Crystal record: Mg12Co5Ni (C222)

Mg12Co5Ni was derived from Mg2Ni (P6222) by replacing 83.3% of the Ni by Co in an ordered pattern.

The geometry is from PBEsol (420 eV cutoff) under symmetry constraints. Values from the machine-learned potential MACE-MPA-0 follow a separate relaxation.

Computing times, on virtual CPUs of a shared Intel Xeon (Granite Rapids) server
Method | k-points | One run
PBEsol | 7×7×2 | 1.7 min on 16 CPUs
MACE-MPA-0 | n/a | under 1 s on 1 CPU
One run is the wall time to compute the 18-atom cell from scratch, at fixed geometry with those k-points, plus any analysis of its bands, orbitals and charges, which differs between methods.

The density of states is a broadened average over interpolated bands, and can be 20% or more from the value at the Fermi level itself. The spins were started parallel, and another order may lie lower.

The crystal is orthorhombic (C222). Its primitive cell in POSCAR format:
Mg12Co5Ni
1.0
2.5794 0 4.3714
-5.1587 0 0
0 -13.2545 0
Mg Ni Co
12 1 5
Direct
0.5 0 0.1164
0.5 0.5 0.4473
0 0.5 0.7822
0.5 0 0.8861
0.5 0.5 0.2169
0 0.5 0.5511
0.1615 0.3293 0.0012
0.8385 0.1678 0.3321
0.3314 0.1657 0.6667
0.6686 0.8343 0.6667
0.1615 0.8322 0.3321
0.8385 0.6707 0.0012
0 0 0.1667
0 0 0.4993
0 0 0.834
0 0.5 0.1667
0.5 0 0.5
0.5 0.5 0.8334

Property | PBEsol | MACE-MPA-0
Formation energy (eV/atom) | 0.043 | 0.004
Spin moment per atom (μB) | 0.24 | n/a
Volume per atom (Å³) | 16.61 | 17.21
Bulk modulus (GPa) | n/a | 63
Density of states within 0.4 eV of E_F (states/eV per atom) | 0.67 | n/a

It has no band gap in PBEsol, and the states at the Fermi level are mainly Co d. The force field EAM disagrees on the volume per atom, giving 19.14 Å³.

At 0 K, MACE-MPA-0 finds no imaginary vibration in a supercell of 72 atoms. In PBEsol it is unstable against its elements.